Relaxed structures: Sc2AlN3

In Sc2AlN3, every Al atom was replaced by Y or In. Each began in the structure of Sc2AlN3, and the atoms and the lattice relaxed within its symmetry.

Sc2AlN3 (P-3m1), relaxed in LDA (ABINIT):
{"group": "P-3m1", "cell": {"a": 3.047, "c": 7.41}, "sites": [["Al", "1a", 0, 0, 0], ["N", "1b", 0, 0, 0.5], ["N", "2d", "1/3", "2/3", 0.8497], ["Sc", "2d", "1/3", "2/3", 0.3248]]}

Sc2YN3 (P-3m1), relaxed in r2SCAN (VASP):
{"group": "P-3m1", "cell": {"a": 3.284, "c": 8.042}, "sites": [["N", "1b", 0, 0, 0.5], ["N", "2d", "1/3", "2/3", 0.8203], ["Sc", "2d", "1/3", "2/3", 0.3402], ["Y", "1a", 0, 0, 0]]}
